Relaxed structures: Ge3SeTe2

Films of Ge3SeTe2 with (11-20) faces were cut to different thicknesses. Each has the bulk's composition, and bare surfaces. The in-plane lattice was held at the bulk's, and all atoms relaxed.

The (11-20) surface of Ge3SeTe2 (P3m1), 4.1 Å film, relaxed in r2SCAN (VASP):
12
Lattice="10.8507 0 0 0 7.1088 0 0 0 15.0421" pbc="T T F"
Te 1.923 1.245 6.523
Te 5.653 3.652 6.491
Ge 0.346 3.489 6.629
Ge 7.718 1.005 6.756
Ge 3.988 5.828 6.83
Se 9.254 6.107 6.912
Se 9.254 2.553 8.13
Ge 3.988 2.274 8.212
Ge 7.718 4.559 8.286
Ge 0.346 7.044 8.413
Te 1.923 4.799 8.52
Te 5.653 0.097 8.552

The (11-20) surface of Ge3SeTe2 (P3m1), 4.1 Å film, relaxed in PBEsol (GPAW):
12
Lattice="10.2056 0 0 0 7.0669 0 0 0 15.0421" pbc="T T F"
Te 5.403 3.601 6.346
Te 1.863 1.183 6.375
Se 8.747 5.974 6.65
Ge 7.206 1.102 6.845
Ge 0.234 3.492 6.787
Ge 3.712 5.848 6.942
Ge 3.712 2.315 8.1
Ge 7.206 4.636 8.197
Ge 0.234 7.025 8.255
Se 8.747 2.441 8.392
Te 5.403 0.067 8.696
Te 1.863 4.716 8.667

The (11-20) surface of Ge3SeTe2 (P3m1), 6.1 Å film, relaxed in r2SCAN (VASP):
18
Lattice="10.8507 0 0 0 7.1088 0 0 0 17.0843" pbc="T T F"
Te 2.307 1.119 6.495
Te 5.998 3.448 6.486
Ge 3.706 6.116 6.634
Ge 7.485 1.384 6.723
Ge 10.795 3.794 6.713
Se 9.624 5.793 6.666
Se 9.261 2.23 8.542
Ge 3.864 2.288 8.542
Te 2.044 4.629 8.542
Ge 7.467 4.661 8.542
Ge 0.175 6.985 8.542
Te 5.707 6.988 8.542
Ge 7.485 1.384 10.362
Ge 10.795 3.794 10.372
Se 9.624 5.793 10.418
Ge 3.706 6.116 10.45
Te 2.307 1.119 10.589
Te 5.998 3.448 10.598

The (11-20) surface of Ge3SeTe2 (P3m1), 6.1 Å film, relaxed in PBEsol (GPAW):
18
Lattice="10.2056 0 0 0 7.0669 0 0 0 17.0843" pbc="T T F"
Te 2.047 1.107 6.523
Te 5.534 3.414 6.503
Ge 3.508 6.072 6.61
Ge 7.069 1.366 6.703
Ge 10.177 3.741 6.699
Se 8.9 5.725 6.695
Ge 3.756 2.294 8.542
Se 8.809 2.287 8.542
Te 1.987 4.634 8.542
Ge 7.182 4.645 8.542
Ge 0.259 6.994 8.542
Te 5.443 6.966 8.542
Ge 7.069 1.366 10.382
Ge 10.177 3.741 10.385
Se 8.9 5.725 10.39
Ge 3.508 6.072 10.474
Te 2.047 1.107 10.561
Te 5.534 3.414 10.581

The (11-20) surface of Ge3SeTe2 (P3m1), 8.2 Å film, relaxed in r2SCAN (VASP):
24
Lattice="10.8507 0 0 0 7.1088 0 0 0 19.1264" pbc="T T F"
Te 2.153 1.092 6.354
Te 5.919 3.468 6.41
Ge 7.527 1.289 6.616
Ge 0.048 3.748 6.709
Se 9.473 5.767 6.714
Ge 3.788 6.049 6.664
Ge 3.807 2.425 8.146
Ge 0.136 0.133 8.16
Se 9.418 2.219 8.21
Ge 7.463 4.759 8.286
Te 5.842 7.02 8.418
Te 2.191 4.685 8.456
Te 2.191 1.13 10.67
Te 5.842 3.465 10.708
Ge 7.463 1.205 10.841
Se 9.418 5.773 10.916
Ge 0.136 3.687 10.966
Ge 3.807 5.98 10.981
Ge 0.048 0.193 12.417
Se 9.473 2.212 12.412
Ge 3.788 2.495 12.463
Ge 7.527 4.843 12.51
Te 5.919 7.023 12.717
Te 2.153 4.646 12.772

The (11-20) surface of Ge3SeTe2 (P3m1), 8.2 Å film, relaxed in PBEsol (GPAW):
24
Lattice="10.2056 0 0 0 7.0669 0 0 0 19.1264" pbc="T T F"
Te 1.955 1.105 6.332
Te 5.533 3.478 6.356
Se 8.852 5.772 6.594
Ge 7.149 1.282 6.806
Ge 0.061 3.644 6.836
Ge 3.588 5.978 6.762
Ge 3.649 2.394 8.122
Ge 0.16 0.054 8.2
Ge 7.132 4.736 8.245
Se 8.825 2.283 8.515
Te 1.987 4.673 8.599
Te 5.441 7.003 8.569
Te 1.987 1.139 10.528
Te 5.441 3.47 10.557
Se 8.825 5.817 10.612
Ge 7.132 1.203 10.881
Ge 0.16 3.588 10.926
Ge 3.649 5.927 11.004
Ge 0.061 0.11 12.291
Ge 7.149 4.815 12.32
Ge 3.588 2.445 12.364
Se 8.852 2.239 12.532
Te 1.955 4.638 12.794
Te 5.533 7.011 12.771

The (11-20) surface of Ge3SeTe2 (P3m1), 10.2 Å film, relaxed in r2SCAN (VASP):
30
Lattice="10.8507 0 0 0 7.1088 0 0 0 21.1685" pbc="T T F"
Te 2.258 1.113 6.397
Te 6.005 3.455 6.441
Ge 3.748 6.103 6.59
Ge 7.539 1.331 6.698
Se 9.538 5.763 6.743
Ge 10.798 3.737 6.754
Ge 3.768 2.343 8.322
Te 2.051 4.644 8.446
Ge 7.392 4.696 8.425
Te 5.708 6.988 8.441
Ge 0.064 7.095 8.429
Se 9.246 2.167 8.478
Te 2.358 1.154 10.584
Ge 7.631 1.395 10.584
Te 5.959 3.422 10.584
Ge 0.267 3.931 10.584
Se 9.76 5.918 10.584
Ge 3.908 6.158 10.584
Se 9.246 2.167 12.69
Te 2.051 4.644 12.723
Ge 7.392 4.696 12.744
Te 5.708 6.988 12.728
Ge 0.064 7.095 12.739
Ge 3.768 2.343 12.847
Ge 10.798 3.737 14.415
Se 9.538 5.763 14.426
Ge 7.539 1.331 14.471
Ge 3.748 6.103 14.579
Te 6.005 3.455 14.728
Te 2.258 1.113 14.772

The (11-20) surface of Ge3SeTe2 (P3m1), 10.2 Å film, relaxed in PBEsol (GPAW):
30
Lattice="10.2056 0 0 0 7.0669 0 0 0 21.1685" pbc="T T F"
Te 1.994 1.091 6.48
Te 5.557 3.452 6.482
Ge 3.542 6.027 6.643
Ge 7.156 1.346 6.73
Se 8.874 5.745 6.727
Ge 10.184 3.676 6.752
Ge 3.702 2.341 8.366
Se 8.817 2.279 8.543
Te 1.97 4.641 8.513
Ge 7.162 4.683 8.46
Te 5.467 6.991 8.494
Ge 0.202 7.06 8.45
Te 2.04 1.151 10.584
Ge 7.027 1.316 10.584
Te 5.446 3.434 10.584
Ge 0.024 3.738 10.584
Se 8.902 5.782 10.584
Ge 3.546 6.052 10.584
Se 8.817 2.279 12.625
Te 1.97 4.641 12.656
Ge 7.162 4.683 12.708
Te 5.467 6.991 12.675
Ge 0.202 7.06 12.718
Ge 3.702 2.341 12.803
Ge 7.156 1.346 14.438
Ge 10.184 3.676 14.417
Se 8.874 5.745 14.441
Ge 3.542 6.027 14.526
Te 1.994 1.091 14.689
Te 5.557 3.452 14.686
